Relaxed structures from a DFT study of Y on Zr's site in ZrSiO4 (I41/amd)

They can include metastable forms and reference structures, such as a clean host or a free molecule. Learned potentials proposed many of the starting structures, and made any amorphous part.

A periodic cell (O64Si16YZr15, charge -1), relaxed in r2SCAN:
96
Lattice="6.6226 -6.6226 5.988 6.6226 6.6226 5.988 -6.6226 -6.6226 5.988" pbc="T T T"
O -1.225 -1.655 2.678
O 1.225 -1.655 2.677
Si 0 -1.656 3.742
Zr 3.314 1.656 3.742
O 3.296 -2.877 4.159
O 3.296 -0.436 4.161
O 0 -2.882 4.805
O 0 -0.432 4.807
Zr 0 -4.966 5.243
Si 3.27 -1.657 5.234
O -4.526 -4.972 5.659
O -2.089 -4.965 5.668
O 2.09 -4.966 5.668
O 4.527 -4.972 5.659
O 2.091 1.652 5.669
O 4.527 1.659 5.659
O 2.038 -1.657 6.289
O 4.442 -1.657 6.331
Si -3.312 -4.967 6.736
Si 3.312 -4.967 6.735
Zr 0 -1.658 6.744
Y 6.623 -1.656 6.737
Si 3.313 1.654 6.736
Zr 6.621 4.967 6.727
O 6.624 -3.836 7.14
O 6.624 0.524 7.139
O 0 -6.186 7.17
O 6.622 -6.24 7.182
O 0 -3.751 7.158
O 6.624 2.93 7.185
O -3.313 -6.19 7.803
O 3.314 -6.19 7.803
O -3.306 -3.753 7.813
O 3.307 -3.753 7.812
O 3.307 0.439 7.812
O 3.315 2.877 7.804
Zr -3.313 -8.278 8.23
Zr 3.313 -8.279 8.227
Si 0 -4.964 8.238
Si 6.623 -5.009 8.237
Zr 3.322 -1.657 8.229
Si 6.623 1.696 8.236
O -1.226 -8.279 8.632
O 1.226 -8.28 8.633
O -1.222 -1.656 8.661
O 1.222 -1.656 8.662
O 5.357 -1.657 8.754
O 7.888 -1.656 8.755
O 5.403 -4.982 9.312
O 7.844 -4.984 9.312
O -1.227 -4.949 9.297
O 1.228 -4.948 9.297
O 5.403 1.669 9.312
O 7.843 1.669 9.312
Si 0 -8.28 9.704
Zr 3.309 -4.966 9.729
Si 0 -1.657 9.73
Zr 3.311 1.653 9.729
Zr 9.936 1.652 9.73
Si 6.622 -1.657 9.754
O 3.327 -9.498 10.147
O 3.327 -7.059 10.148
O 3.291 -2.884 10.164
O 9.953 -2.884 10.164
O 3.292 -0.429 10.164
O 9.954 -0.429 10.163
O -0.001 -9.544 10.706
O 0.001 -7.015 10.705
O 0 -2.88 10.798
O 6.623 -2.883 10.826
O 0 -0.433 10.798
O 6.622 -0.431 10.827
Zr 0.001 -11.579 11.232
Si 3.354 -8.279 11.223
Zr 0 -4.98 11.232
Zr 6.624 -4.97 11.231
Si 3.307 -1.656 11.223
Si 9.938 -1.656 11.223
O 2.097 -4.962 11.647
O 4.534 -4.97 11.656
O 2.181 -8.28 12.32
O 4.586 -8.279 12.277
O 2.093 -1.657 12.302
O 4.529 -1.658 12.29
O 8.716 -1.656 12.29
O 11.152 -1.656 12.301
Si 3.311 -4.969 12.723
Zr 6.623 -1.656 12.723
O 6.624 -6.186 13.146
O 6.623 -3.75 13.157
O 3.316 -6.183 13.8
O 3.309 -3.746 13.791
Zr 3.301 -8.279 14.217
Si 6.623 -4.972 14.225
O 5.395 -4.988 15.283
O 7.85 -4.987 15.284

A periodic cell (O64Si16YZr15, charge +1), relaxed in r2SCAN:
96
Lattice="6.6226 -6.6226 5.988 6.6226 6.6226 5.988 -6.6226 -6.6226 5.988" pbc="T T T"
O -1.194 -1.714 2.647
O 1.24 -1.67 2.72
Si -0.012 -1.68 3.752
Zr 3.307 1.644 3.759
O 3.303 -2.855 4.165
O 3.251 -0.428 4.169
O -0.084 -2.882 4.845
O -0.093 -0.464 4.829
Zr -0.011 -4.98 5.241
Si 3.202 -1.644 5.242
O -4.531 -4.953 5.667
O -2.096 -4.944 5.673
O 2.079 -4.902 5.654
O 4.523 -4.942 5.659
O 4.54 1.624 5.663
O 2.095 1.655 5.679
O 1.967 -1.673 6.288
O 4.379 -1.592 6.335
Si -3.317 -4.938 6.746
Si 3.301 -4.93 6.724
Zr -0.05 -1.672 6.732
Si 3.322 1.646 6.743
Y 6.453 -1.748 6.826
Zr 6.668 4.953 6.756
O 6.602 0.499 7.094
O 6.617 -6.268 7.202
O 0.049 -6.199 7.159
O 6.668 -3.873 7.159
O -0.069 -3.753 7.197
O 6.64 2.898 7.172
O -3.291 -6.161 7.821
O 3.294 -6.168 7.759
O -3.36 -3.711 7.822
O 3.314 -3.719 7.812
O 3.284 0.438 7.829
O 3.354 2.873 7.799
Zr 3.38 -8.269 8.155
Si 0.008 -4.994 8.245
Si 6.613 1.655 8.226
Zr -3.294 -8.261 8.257
Si 6.638 -5.04 8.259
Zr 3.281 -1.632 8.265
O 1.293 -8.433 8.572
O 1.208 -1.666 8.648
O -1.216 -1.657 8.668
O 7.887 -1.674 8.688
O -1.154 -8.147 8.759
O 5.351 -1.674 8.792
O 1.234 -4.951 9.31
O 5.415 -4.958 9.32
O 7.847 -5.032 9.342
O 5.395 1.634 9.306
O 7.829 1.657 9.306
O -1.179 -5.081 9.363
Si 0.129 -8.472 9.664
Zr 3.335 -4.906 9.708
Si 0.016 -1.658 9.733
Zr 3.3 1.659 9.734
Zr 9.926 1.685 9.731
Si 6.648 -1.671 9.756
O 3.477 -7.002 10.003
O 3.273 -9.471 10.13
O 3.296 -2.854 10.186
O 9.995 -2.878 10.183
O 3.293 -0.417 10.188
O 9.968 -0.424 10.183
O -0.058 -9.598 10.757
O 0.669 -7.209 10.78
O 0.013 -2.879 10.804
O 6.675 -2.889 10.831
O 0.023 -0.459 10.814
O 6.668 -0.445 10.819
Si 3.287 -8.172 11.057
Zr 6.614 -4.982 11.248
Si 9.975 -1.65 11.241
Zr -0.006 -11.649 11.251
Zr 0.034 -4.885 11.261
Si 3.335 -1.637 11.258
O 2.11 -4.94 11.644
O 1.722 -7.803 11.687
O 4.532 -4.977 11.663
O 8.747 -1.653 12.279
O 11.197 -1.652 12.294
O 2.124 -1.646 12.342
O 4.563 -1.642 12.328
O 4.207 -8.251 12.358
Si 3.315 -4.962 12.736
Zr 6.657 -1.666 12.706
O 6.603 -6.213 13.145
O 6.581 -3.758 13.176
O 3.243 -6.194 13.803
O 3.343 -3.74 13.811
Si 6.605 -4.999 14.228
Zr 3.342 -8.256 14.355
O 5.383 -5.036 15.292
O 7.833 -4.986 15.29

A periodic cell (O168Si42YZr41, charge -1), relaxed in r2SCAN:
252
Lattice="-13.2452 0 5.988 -6.6226 -13.2452 0 3.3113 3.3113 14.9701" pbc="T T T"
O -4.43 -8.278 0.348
Si -3.311 -4.967 0.748
O -6.622 -12.883 1.199
O -6.622 -10.471 1.15
O -9.927 -12.812 1.818
O -3.303 -6.178 1.829
O -3.317 -3.744 1.819
Si -6.622 -11.643 2.246
Si -6.624 -4.914 2.245
Zr -3.312 -1.655 2.248
O -1.224 -1.677 2.677
O -5.399 -1.633 2.677
O -7.883 -8.279 2.764
O -5.356 -8.279 2.765
O -12.025 -11.593 3.317
O -7.838 -11.612 3.328
O -7.84 -4.943 3.328
O -5.407 -4.944 3.327
Zr -9.931 -11.585 3.743
Zr -9.932 -4.973 3.744
Zr -3.317 -4.971 3.744
Si -6.621 -1.644 3.744
Si -6.62 -8.279 3.767
O -9.951 -9.507 4.179
O -9.953 -7.05 4.18
O -3.287 -7.05 4.18
O -9.933 -2.876 4.166
O -3.314 -2.877 4.17
O -3.308 -0.435 4.169
O -13.221 -9.5 4.81
O -6.619 -9.501 4.845
O -13.221 -7.055 4.809
O -6.62 -7.056 4.845
O -6.622 -2.866 4.815
O -6.623 -0.429 4.821
O -0.002 -0.445 4.817
Zr -13.243 -11.584 5.239
Zr -6.622 -11.587 5.244
Si -9.93 -8.279 5.237
Zr -13.244 -4.973 5.238
Zr -6.624 -4.969 5.242
Si -9.934 -1.658 5.239
Si -3.312 -1.656 5.239
O -17.767 -11.598 5.657
O -15.332 -11.585 5.669
O -11.154 -11.596 5.667
O -8.713 -11.588 5.669
O -11.155 -4.96 5.667
O -8.715 -4.966 5.669
O -4.533 -4.968 5.668
O -2.093 -4.962 5.668
O -15.264 -8.279 6.286
O -11.141 -8.28 6.323
O -8.712 -8.279 6.314
O -4.523 -8.279 6.314
O -11.151 -1.665 6.313
O -8.715 -1.656 6.312
O -4.531 -1.654 6.312
O -2.092 -1.657 6.312
Si -16.555 -11.59 6.737
Si -9.934 -11.59 6.737
Zr -13.228 -8.281 6.743
Zr -6.619 -8.277 6.74
Si -9.935 -4.967 6.738
Si -3.314 -4.967 6.738
Zr -13.246 -1.671 6.731
Zr -6.623 -1.655 6.734
O -13.237 -10.374 7.164
O -6.622 -10.372 7.171
O -13.239 -6.192 7.164
O -6.628 -6.185 7.169
O -13.248 -3.758 7.161
O -6.629 -3.745 7.16
O -6.624 0.434 7.165
O 0 0.433 7.162
O -16.547 -10.38 7.819
O -9.933 -10.372 7.812
O -9.935 -6.186 7.811
O -3.314 -6.188 7.808
O -9.934 -3.749 7.812
O -3.316 -3.745 7.807
O -9.937 0.431 7.806
O -3.311 0.435 7.809
Si -13.244 -11.592 8.236
Zr -16.567 -8.278 8.227
Zr -9.929 -8.279 8.234
Zr -3.311 -8.278 8.234
Si -13.247 -4.974 8.235
Si -6.628 -4.964 8.233
Zr -9.937 -1.657 8.235
Zr -3.313 -1.657 8.233
Si 0 1.652 8.236
O -14.462 -8.282 8.657
O -12.019 -8.281 8.67
O -7.843 -8.279 8.66
O -5.401 -8.28 8.659
O -12.023 -1.678 8.667
O -7.844 -1.656 8.657
O -5.406 -1.653 8.657
O -1.22 -1.655 8.657
O -18.651 -11.615 9.316
O -14.463 -11.594 9.308
O -12.024 -11.591 9.307
O -14.465 -4.967 9.308
O -12.027 -4.971 9.306
O -7.847 -4.964 9.308
O -5.407 -4.962 9.299
O -1.219 1.649 9.308
O 1.22 1.652 9.308
Zr -16.559 -11.584 9.732
Si -13.248 -8.282 9.731
Si -6.622 -8.28 9.73
Zr -9.935 -4.967 9.733
Zr -3.316 -4.968 9.728
Si -13.247 -1.666 9.732
Si -6.625 -1.655 9.729
Si -0.001 -1.655 9.73
Zr -3.309 1.654 9.731
O -3.312 -0.435 10.147
O -16.532 -9.507 10.169
O -9.929 -9.5 10.157
O -9.931 -7.059 10.156
O -3.312 -7.065 10.154
O -9.932 -2.876 10.159
O -3.313 -2.868 10.153
O -9.932 -0.436 10.154
O -13.247 -9.5 10.805
O -6.627 -9.501 10.8
O -13.248 -7.062 10.805
O -6.622 -7.06 10.799
O -13.246 -2.883 10.808
O -6.625 -2.874 10.799
O -6.628 -0.434 10.8
O 0.006 -0.434 10.8
Si -16.549 -8.278 11.227
Si -9.932 -8.279 11.228
Si -3.311 -8.284 11.229
Zr -13.252 -4.971 11.227
Zr -6.622 -4.968 11.224
Si -9.933 -1.654 11.228
Si -3.312 -1.65 11.229
Zr -6.624 1.654 11.228
Zr 0.001 1.655 11.229
O -11.163 -4.968 11.646
O -4.535 -4.967 11.623
O -2.091 -4.967 11.622
O -17.775 -11.592 11.656
O -15.335 -11.597 11.655
O -8.725 -4.967 11.652
O -4.531 1.655 11.651
O -2.092 1.653 11.651
O 2.093 1.658 11.651
O -15.333 -8.279 12.308
O -11.154 -8.28 12.296
O -8.713 -8.277 12.3
O -4.539 -8.303 12.287
O -11.155 -1.652 12.298
O -8.715 -1.653 12.301
O -4.54 -1.632 12.287
O -2.084 -1.632 12.287
Zr -13.246 -8.279 12.725
Zr -6.616 -8.276 12.723
Si -9.946 -4.966 12.722
Si -3.313 -4.967 12.702
Zr -13.246 -1.658 12.723
Zr -6.618 -1.659 12.723
Zr -0.006 -1.66 12.723
Si -9.933 1.653 12.725
Si -3.312 1.653 12.725
O -13.246 -10.37 13.149
O -6.627 -10.371 13.147
O -13.246 -6.187 13.148
O -6.646 -6.184 13.139
O -6.647 -3.75 13.138
O -13.246 -3.748 13.148
O -6.627 0.437 13.148
O 0.003 0.437 13.146
O -3.312 -6.232 13.703
O -3.312 -3.703 13.702
O -16.555 -10.372 13.796
O -9.935 -10.364 13.789
O -9.957 -6.189 13.789
O -9.958 -3.742 13.788
O -9.935 0.435 13.799
O -3.312 0.439 13.798
Zr -9.934 -8.272 14.22
Zr -3.311 -8.267 14.228
Si -13.251 -4.968 14.22
Si -6.675 -4.967 14.22
Zr -9.935 -1.658 14.221
Zr -3.311 -1.668 14.227
Si -6.624 1.656 14.222
Si 0 1.655 14.22
O -14.464 -8.281 14.648
O -12.026 -8.279 14.643
O -7.846 -8.273 14.649
O -5.412 -8.287 14.637
O -12.028 -1.654 14.644
O -7.847 -1.659 14.649
O -5.413 -1.647 14.637
O -1.211 -1.646 14.638
O -14.473 -4.967 15.283
O -12.036 -4.967 15.295
O -7.915 -4.965 15.265
O -5.502 -4.967 15.316
O 1.218 1.648 15.293
O -7.844 1.655 15.293
O -5.405 1.662 15.293
O -1.219 1.663 15.292
Si -13.244 -8.279 15.719
Si -6.622 -8.278 15.718
Zr -9.949 -4.965 15.725
Y -3.311 -4.968 15.719
Si -6.623 -1.654 15.719
Zr -9.934 1.658 15.719
Zr -3.311 1.672 15.713
O -16.555 -9.5 16.136
O -9.935 -9.487 16.141
O -9.942 -7.055 16.144
O -9.942 -2.87 16.142
O -3.312 -2.775 16.12
O -9.935 -0.433 16.144
O -3.312 -0.363 16.168
O -13.239 -9.499 16.789
O -13.245 -7.059 16.787
O -6.63 -7.067 16.798
O -13.247 -2.875 16.787
O -6.63 -2.865 16.799
O -6.619 -0.431 16.787
Si -9.935 -8.272 17.218
Zr -13.251 -4.968 17.213
Zr -6.606 -4.967 17.208
Si -9.936 -1.652 17.216
Zr -6.619 1.658 17.218
O -11.149 -4.965 17.646
O -8.708 -4.965 17.633
O -8.713 1.657 17.638
O -4.533 1.678 17.647
O -15.328 -8.301 18.276
O -11.154 -8.276 18.29
O -11.155 -1.655 18.288
O -8.715 -1.65 18.286
Zr -13.251 -8.276 18.712
Si -9.919 -4.966 18.71
Si -9.932 1.659 18.712
O -13.224 -6.184 19.128
O -13.224 -3.751 19.128
O -6.622 2.875 19.139
O -9.934 0.431 19.777
O -9.932 2.872 19.786
Si -13.192 -4.967 20.209
O -12.022 -1.661 20.637

A periodic cell (O168Si42YZr41, charge +1), relaxed in r2SCAN:
252
Lattice="-13.2452 0 5.988 -6.6226 -13.2452 0 3.3113 3.3113 14.9701" pbc="T T T"
Si -3.308 -4.976 0.75
O -6.633 -12.905 1.195
O -6.604 -10.507 1.169
O -9.944 -12.804 1.823
O -3.366 -6.202 1.83
O -3.306 -3.756 1.821
Si -6.629 -4.946 2.226
Zr -3.31 -1.651 2.241
Si -6.626 -11.683 2.264
O -5.364 -8.28 2.703
O -1.225 -1.686 2.669
O -5.402 -1.639 2.675
O -7.897 -8.291 2.799
O -12.038 -11.568 3.327
O -7.848 -11.625 3.333
O -7.843 -4.971 3.307
O -5.413 -4.965 3.308
Zr -9.941 -11.587 3.749
Zr -9.933 -4.967 3.74
Zr -3.326 -4.946 3.744
Si -6.623 -1.652 3.745
Si -6.605 -8.283 3.775
O -9.978 -9.504 4.183
O -9.972 -7.053 4.181
O -3.277 -7.058 4.212
O -9.931 -2.875 4.165
O -3.323 -2.873 4.162
O -3.318 -0.434 4.164
O -13.315 -9.489 4.834
O -6.584 -9.507 4.838
O -13.324 -7.08 4.82
O -6.591 -7.059 4.84
O -6.624 -2.874 4.815
O -0.005 -0.451 4.81
O -6.63 -0.434 4.821
Zr -13.259 -11.602 5.245
Zr -6.63 -11.597 5.249
Si -9.954 -8.279 5.244
Zr -13.245 -4.976 5.23
Zr -6.627 -4.967 5.239
Si -9.933 -1.656 5.239
Si -3.318 -1.652 5.235
O -17.782 -11.586 5.653
O -15.352 -11.551 5.672
O -11.171 -11.59 5.674
O -8.727 -11.587 5.667
O -11.16 -4.974 5.667
O -8.715 -4.97 5.659
O -4.533 -4.966 5.656
O -2.092 -4.959 5.658
O -11.186 -8.278 6.313
O -8.732 -8.279 6.314
O -4.525 -8.279 6.338
O -11.151 -1.665 6.311
O -8.714 -1.651 6.315
O -4.535 -1.651 6.311
O -2.097 -1.657 6.303
O -15.662 -8.251 6.362
Si -16.576 -11.558 6.742
Si -9.946 -11.588 6.739
Zr -13.245 -8.289 6.726
Zr -6.626 -8.278 6.749
Si -9.935 -4.969 6.733
Si -3.313 -4.967 6.727
Zr -13.245 -1.704 6.732
Zr -6.624 -1.658 6.741
O -13.274 -10.363 7.167
O -6.634 -10.365 7.168
O -13.269 -6.219 7.157
O -6.613 -6.183 7.175
O -13.251 -3.783 7.151
O -6.612 -3.747 7.169
O -6.632 0.439 7.161
O -0.002 0.445 7.151
O -9.943 -10.368 7.811
O -16.639 -10.326 7.811
O -9.933 -6.189 7.804
O -3.316 -6.185 7.806
O -9.928 -3.748 7.805
O -3.321 -3.747 7.8
O -3.319 0.438 7.816
O -9.938 0.462 7.81
Si -13.258 -11.59 8.236
Si -6.628 -11.587 8.233
Zr -9.929 -8.279 8.238
Si -13.255 -4.995 8.227
Si -6.612 -4.964 8.246
Zr -9.933 -1.652 8.227
Zr -3.31 -1.651 8.226
Zr -3.312 -8.287 8.251
Zr -16.521 -8.267 8.377
O -14.452 -8.29 8.646
O -12.026 -8.29 8.643
O -1.223 -1.618 8.629
O -7.843 -8.265 8.663
O -5.406 -8.28 8.661
O -12.021 -1.681 8.656
O -5.397 -1.662 8.657
O -7.837 -1.649 8.662
O -18.656 -11.648 9.328
O -14.48 -11.587 9.304
O -12.036 -11.586 9.305
O -14.479 -4.991 9.293
O -12.031 -4.986 9.291
O -7.832 -4.963 9.316
O -5.395 -4.963 9.335
O -1.225 1.653 9.306
O 1.218 1.661 9.301
Zr -16.572 -11.607 9.742
Si -13.227 -8.289 9.729
Si -6.622 -8.267 9.734
Zr -9.931 -4.966 9.718
Zr -3.3 -4.967 9.69
Si -13.245 -1.671 9.722
Si -6.614 -1.656 9.73
Si -0.001 -1.626 9.694
Zr -3.316 1.653 9.73
O -9.935 -7.061 10.147
O -9.923 -2.877 10.146
O -3.265 -2.889 10.15
O -9.927 -0.439 10.145
O -16.519 -9.498 10.199
O -9.934 -9.499 10.153
O -3.354 -7.061 10.171
O -3.341 -0.446 10.174
O -13.247 -9.506 10.798
O -6.634 -9.489 10.801
O -13.247 -7.068 10.79
O -6.601 -7.047 10.808
O -13.246 -2.888 10.792
O -6.608 -2.874 10.806
O -6.592 -0.442 10.811
O 0.007 -0.418 10.784
Si -9.93 -8.277 11.223
Si -3.323 -8.301 11.228
Zr -13.245 -4.97 11.204
Zr -6.629 -4.957 11.243
Si -9.926 -1.659 11.219
Si -3.295 -1.678 11.231
Zr -6.626 1.651 11.228
Zr 0.003 1.678 11.219
Si -16.542 -8.279 11.277
O -2.032 -5.115 11.551
O -11.154 -4.965 11.628
O -8.715 -4.969 11.641
O 2.093 1.645 11.643
O -17.774 -11.592 11.654
O -15.335 -11.606 11.653
O -4.475 -4.848 11.746
O -4.532 1.664 11.653
O -2.091 1.663 11.65
O -15.322 -8.278 12.332
O -11.152 -8.279 12.292
O -8.712 -8.271 12.296
O -4.543 -8.331 12.297
O -11.147 -1.652 12.285
O -8.707 -1.65 12.292
O -2.072 -1.632 12.298
O -4.482 -1.763 12.352
Zr -13.234 -8.287 12.725
Zr -6.624 -8.277 12.727
Si -3.19 -5.165 12.653
Si -9.942 -4.963 12.707
Zr -6.622 -1.657 12.726
Zr -13.243 -1.647 12.702
Zr 0.024 -1.602 12.681
Si -9.932 1.652 12.725
Si -3.309 1.685 12.717
O -13.247 -10.377 13.145
O -6.627 -10.36 13.148
O -13.238 -6.191 13.115
O -6.644 -6.179 13.144
O -13.238 -3.738 13.116
O -6.687 -3.744 13.141
O 0.006 0.456 13.14
O -6.604 0.43 13.151
O -3.353 -6.294 13.748
O -16.552 -10.372 13.794
O -9.931 -10.351 13.796
O -9.953 -6.183 13.778
O -2.644 -3.9 13.766
O -9.947 -3.742 13.776
O -9.932 0.434 13.797
O -3.311 0.463 13.797
Zr -3.322 -8.352 14.24
Zr -9.932 -8.263 14.215
Si -13.246 -4.963 14.167
Si -6.709 -4.96 14.215
Zr -9.93 -1.656 14.209
Zr -3.28 -1.548 14.247
Si -6.617 1.653 14.222
Si -0.001 1.669 14.221
O -12.024 -8.289 14.634
O -7.848 -8.263 14.649
O -5.412 -8.287 14.649
O -7.833 -1.659 14.64
O -5.392 -1.668 14.64
O -12.022 -1.63 14.618
O -1.199 -1.63 14.626
O -14.463 -8.276 14.654
O -1.589 -4.489 14.666
O -14.462 -4.964 15.234
O -12.03 -4.967 15.246
O -7.92 -4.98 15.287
O -5.524 -4.911 15.298
O 1.217 1.649 15.292
O -7.838 1.651 15.291
O -5.396 1.662 15.292
O -1.222 1.664 15.291
Si -13.237 -8.29 15.715
Si -6.63 -8.271 15.724
Zr -9.948 -4.966 15.704
Si -6.615 -1.661 15.716
Zr -9.932 1.647 15.71
Zr -3.311 1.702 15.732
Y -3.464 -5.056 15.813
O -16.553 -9.506 16.131
O -9.936 -9.479 16.149
O -9.945 -7.05 16.138
O -9.944 -2.88 16.133
O -3.325 -2.79 16.061
O -9.917 -0.441 16.131
O -3.303 -0.379 16.151
O -13.261 -2.86 16.723
O -13.238 -9.504 16.792
O -13.218 -7.065 16.775
O -6.623 -7.05 16.796
O -6.639 -2.874 16.799
O -6.611 -0.437 16.784
Zr -13.206 -4.96 17.107
Si -9.943 -8.26 17.221
Zr -6.656 -4.96 17.238
Si -9.923 -1.658 17.202
Zr -6.621 1.652 17.213
O -11.151 -5.003 17.602
O -8.712 1.64 17.633
O -4.532 1.67 17.644
O -8.725 -4.965 17.662
O -15.339 -8.301 18.276
O -11.162 -8.27 18.295
O -8.714 -1.677 18.286
O -11.145 -1.636 18.27
Zr -13.255 -8.286 18.707
Si -9.961 -4.979 18.705
Si -9.933 1.63 18.701
O -13.089 -3.695 18.971
O -13.292 -6.162 19.098
O -6.623 2.878 19.139
O -9.936 0.41 19.773
O -9.931 2.838 19.783
Si -13.269 -4.866 20.03
O -12.022 -1.678 20.635

A periodic cell (O64Si16YZr15, charge +1), relaxed in HSE06:
96
Lattice="6.6226 -6.6226 5.988 6.6226 6.6226 5.988 -6.6226 -6.6226 5.988" pbc="T T T"
O -1.192 -1.706 2.648
O 1.235 -1.668 2.714
Si -0.012 -1.677 3.754
Zr 3.307 1.642 3.762
O 3.299 -2.854 4.16
O 3.261 -0.433 4.165
O -0.08 -2.877 4.85
O -0.089 -0.468 4.837
Zr -0.007 -4.979 5.242
Si 3.207 -1.647 5.241
O -4.525 -4.95 5.665
O -2.098 -4.944 5.67
O 2.084 -4.905 5.651
O 4.521 -4.942 5.653
O 4.537 1.625 5.659
O 2.102 1.651 5.675
O 1.972 -1.669 6.29
O 4.376 -1.599 6.34
Si -3.315 -4.937 6.748
Si 3.304 -4.931 6.723
Zr -0.036 -1.672 6.727
Si 3.325 1.644 6.744
Y 6.452 -1.744 6.83
Zr 6.664 4.96 6.76
O 6.601 0.511 7.088
O 6.621 -6.264 7.202
O 0.044 -6.194 7.16
O 6.66 -3.874 7.156
O -0.061 -3.756 7.189
O 6.639 2.902 7.169
O -3.29 -6.158 7.827
O 3.297 -6.162 7.764
O -3.355 -3.719 7.833
O 3.316 -3.721 7.816
O 3.289 0.438 7.834
O 3.354 2.868 7.804
Zr 3.378 -8.269 8.151
Si 0.01 -4.989 8.247
Si 6.613 1.659 8.227
Zr -3.297 -8.263 8.26
Si 6.638 -5.036 8.261
Zr 3.286 -1.634 8.268
O 1.286 -8.436 8.565
O 1.21 -1.666 8.647
O -1.151 -8.171 8.743
O -1.207 -1.657 8.658
O 7.886 -1.672 8.687
O 5.359 -1.671 8.79
O 5.419 -4.961 9.327
O 7.844 -5.028 9.347
O 1.232 -4.944 9.316
O 5.4 1.638 9.312
O 7.825 1.659 9.31
O -1.175 -5.068 9.366
Si 0.125 -8.484 9.658
Zr 3.336 -4.908 9.702
Si 0.018 -1.654 9.732
Zr 3.302 1.659 9.732
Zr 9.926 1.685 9.735
Si 6.652 -1.67 9.76
O 3.46 -7.006 9.999
O 3.27 -9.465 10.12
O 3.298 -2.85 10.182
O 10 -2.874 10.181
O 3.293 -0.421 10.184
O 9.975 -0.429 10.178
O -0.058 -9.605 10.753
O 0.675 -7.233 10.782
O 0.013 -2.871 10.808
O 6.672 -2.883 10.84
O 0.023 -0.458 10.815
O 6.666 -0.447 10.827
Si 3.269 -8.174 11.055
Zr 6.617 -4.982 11.246
Si 9.976 -1.649 11.242
Zr -0.007 -11.647 11.252
Zr 0.033 -4.874 11.263
Si 3.334 -1.637 11.259
O 1.686 -7.813 11.648
O 2.113 -4.94 11.643
O 4.528 -4.98 11.66
O 8.752 -1.652 12.283
O 11.193 -1.651 12.301
O 2.127 -1.647 12.347
O 4.555 -1.642 12.335
O 4.172 -8.25 12.364
Si 3.315 -4.965 12.738
Zr 6.655 -1.665 12.705
O 6.606 -6.211 13.14
O 6.586 -3.768 13.167
O 3.247 -6.187 13.815
O 3.34 -3.746 13.816
Si 6.608 -5.001 14.227
Zr 3.347 -8.259 14.364
O 5.388 -5.032 15.293
O 7.832 -4.988 15.295

A periodic cell (O64Si16YZr15, charge -1), relaxed in HSE06:
96
Lattice="6.6226 -6.6226 5.988 6.6226 6.6226 5.988 -6.6226 -6.6226 5.988" pbc="T T T"
O -1.221 -1.657 2.673
O 1.221 -1.656 2.674
Si 0 -1.657 3.741
Zr 3.314 1.657 3.743
O 3.294 -2.871 4.154
O 3.295 -0.442 4.153
O 0 -2.877 4.81
O 0 -0.437 4.81
Zr 0.001 -4.964 5.242
Si 3.263 -1.656 5.235
O -4.521 -4.972 5.655
O -2.093 -4.966 5.664
O 2.095 -4.966 5.664
O 4.521 -4.972 5.655
O 2.093 1.653 5.663
O 4.522 1.659 5.655
O 2.036 -1.657 6.293
O 4.43 -1.656 6.335
Si -3.311 -4.968 6.736
Si 3.312 -4.967 6.737
Zr 0 -1.654 6.743
Y 6.623 -1.657 6.734
Si 3.311 1.654 6.734
Zr 6.625 4.966 6.732
O 6.624 -3.851 7.137
O 6.623 0.539 7.136
O 0.001 -6.181 7.165
O 6.623 -6.243 7.177
O 0.001 -3.753 7.153
O 6.623 2.93 7.179
O -3.313 -6.186 7.808
O 3.313 -6.185 7.808
O -3.307 -3.759 7.817
O 3.307 -3.758 7.818
O 3.308 0.446 7.817
O 3.314 2.872 7.807
Zr -3.316 -8.281 8.225
Zr 3.315 -8.28 8.23
Si 0.001 -4.963 8.236
Si 6.623 -5.017 8.237
Zr 3.326 -1.655 8.226
Si 6.624 1.704 8.239
O -1.222 -8.278 8.625
O 1.222 -8.279 8.624
O -1.219 -1.658 8.657
O 1.219 -1.657 8.657
O 5.363 -1.656 8.754
O 7.883 -1.656 8.754
O 5.408 -4.985 9.318
O 7.839 -4.986 9.318
O -1.223 -4.949 9.3
O 1.224 -4.948 9.3
O 5.406 1.671 9.317
O 7.84 1.671 9.318
Si 0 -8.279 9.702
Zr 3.311 -4.966 9.732
Si 0 -1.657 9.729
Zr 3.309 1.653 9.731
Zr 9.937 1.654 9.728
Si 6.623 -1.657 9.759
O 3.329 -9.496 10.143
O 3.328 -7.063 10.143
O 3.293 -2.879 10.158
O 9.953 -2.879 10.159
O 3.293 -0.434 10.159
O 9.954 -0.434 10.159
O 0 -9.54 10.706
O 0.001 -7.018 10.705
O -0.001 -2.874 10.803
O 6.623 -2.879 10.836
O -0.001 -0.439 10.803
O 6.623 -0.435 10.836
Zr 0 -11.576 11.232
Si 3.36 -8.279 11.222
Zr 0.001 -4.982 11.231
Zr 6.621 -4.973 11.234
Si 3.306 -1.657 11.223
Si 9.939 -1.657 11.223
O 2.101 -4.964 11.643
O 4.529 -4.97 11.652
O 2.194 -8.28 12.323
O 4.587 -8.28 12.281
O 2.097 -1.656 12.305
O 4.525 -1.656 12.293
O 8.722 -1.656 12.295
O 11.148 -1.657 12.306
Si 3.311 -4.968 12.724
Zr 6.622 -1.658 12.724
O 6.624 -6.182 13.142
O 6.624 -3.755 13.154
O 3.315 -6.179 13.804
O 3.309 -3.75 13.796
Zr 3.296 -8.279 14.214
Si 6.623 -4.973 14.225
O 5.4 -4.987 15.289
O 7.846 -4.987 15.289
